Relaxed structures: InGa5P2As4

In InGa5P2As4, every P atom was replaced by N or Sb. Each began in the structure of InGa5P2As4, and the atoms and the lattice relaxed within its symmetry.

InGa5P2As4 (Pm), relaxed in PBE (CP2K):
{"group": "Pm", "cell": {"a": 7.058, "b": 4.07, "c": 9.958, "beta": 90.19}, "sites": [["As", "1a", 0.0009, 0, 0.7393], ["As", "1a", 0.3474, 0, 0.0817], ["As", "1a", 0.6638, 0, 0.4207], ["As", "1b", 0.1685, 0.5, 0.4123], ["Ga", "1a", 0.3366, 0, 0.3294], ["Ga", "1a", 0.6589, 0, 0.6708], ["Ga", "1b", 0.1779, 0.5, 0.665], ["Ga", "1b", 0.5067, 0.5, 0.9964], ["Ga", "1b", 0.8285, 0.5, 0.3349], ["In", "1a", 0.9919, 0, 0.0041], ["P", "1b", 0.5028, 0.5, 0.7519], ["P", "1b", 0.8163, 0.5, 0.0936]]}

InGa5N2As4 (Pm), relaxed in PBE (CP2K):
{"group": "Pm", "cell": {"a": 6.679, "b": 3.87, "c": 9.379, "beta": 90.31}, "sites": [["As", "1a", 0.0059, 0, 0.7518], ["As", "1a", 0.3512, 0, 0.0677], ["As", "1a", 0.6649, 0, 0.4209], ["As", "1b", 0.159, 0.5, 0.4143], ["Ga", "1a", 0.3364, 0, 0.3241], ["Ga", "1a", 0.6426, 0, 0.6843], ["Ga", "1b", 0.2189, 0.5, 0.6848], ["Ga", "1b", 0.5333, 0.5, 0.977], ["Ga", "1b", 0.8118, 0.5, 0.3037], ["In", "1a", 0.9581, 0, 0.0264], ["N", "1b", 0.5146, 0.5, 0.7555], ["N", "1b", 0.8032, 0.5, 0.0895]]}

InGa5Sb2As4 (Pm), relaxed in PBE (CP2K):
{"group": "Pm", "cell": {"a": 7.36, "b": 4.229, "c": 10.406, "beta": 90.02}, "sites": [["As", "1a", 0.0055, 0, 0.2714], ["As", "1a", 0.342, 0, 0.9065], ["As", "1a", 0.6618, 0, 0.5787], ["As", "1b", 0.1653, 0.5, 0.5876], ["Ga", "1a", 0.3298, 0, 0.6629], ["Ga", "1a", 0.6782, 0, 0.3382], ["Ga", "1b", 0.1625, 0.5, 0.3481], ["Ga", "1b", 0.4874, 0.5, 0.989], ["Ga", "1b", 0.8297, 0.5, 0.65], ["In", "1a", 0.0155, 0, 0.0143], ["Sb", "1b", 0.4987, 0.5, 0.2474], ["Sb", "1b", 0.8236, 0.5, 0.9058]]}
